Trigonal Al6MoO12 from first principles

This crystal was built from In6WO12 (R-3) by replacing In by Al, then replacing W by Mo.

We optimised the atoms and lattice with plane-wave PBEsol in VASP, keeping the symmetry. For comparison we relaxed it with the machine-learned potential PET-OMat-S+D3(BJ).

Computing times, on virtual CPUs of a shared Intel Xeon server
Method | k-points | One run
PBEsol (VASP) | 4×4×4 | 1.7 min on 1 CPU
PET-OMat-S+D3(BJ) | n/a | under 1 s on 1 CPU
One run is the wall time to compute the 19-atom cell from scratch, at fixed geometry with those k-points, plus any analysis of its bands, orbitals and charges, which differs between methods.

The crystal is trigonal (R-3). Its primitive cell in fractional coordinates:
a, b, c = 5.647, 5.647, 5.647 Å; α, β, γ = 99.26°, 99.26°, 99.26°
O 0.4173 0.6036 0.8208
O 0.6036 0.8208 0.4173
O 0.8208 0.4173 0.6036
O 0.5827 0.3964 0.1792
O 0.3964 0.1792 0.5827
O 0.1792 0.5827 0.3964
O 0.9453 0.1285 0.315
O 0.685 0.0547 0.8715
O 0.8715 0.685 0.0547
O 0.0547 0.8715 0.685
O 0.315 0.9453 0.1285
O 0.1285 0.315 0.9453
Al 0.1434 0.3467 0.604
Al 0.3467 0.604 0.1434
Al 0.604 0.1434 0.3467
Al 0.8566 0.6533 0.396
Al 0.6533 0.396 0.8566
Al 0.396 0.8566 0.6533
Mo 0 0 0

At 0 K, PBEsol finds no imaginary vibration at the zone centre.

Property | Method and value
Band gap (eV) | PBEsol gives 2.45
Formation energy (eV/atom) | PBEsol gives −2.785
Volume per atom (Å³) | PBEsol gives 9.06, PET-OMat-S+D3(BJ) gives 9.12
Mean static permittivity | PBEsol gives 24.3
Bulk modulus (GPa) | PBEsol gives 228, PET-OMat-S+D3(BJ) gives 224

In PBEsol the gap is indirect; the valence edge is mainly O p; the conduction edge is mainly Mo d and O p.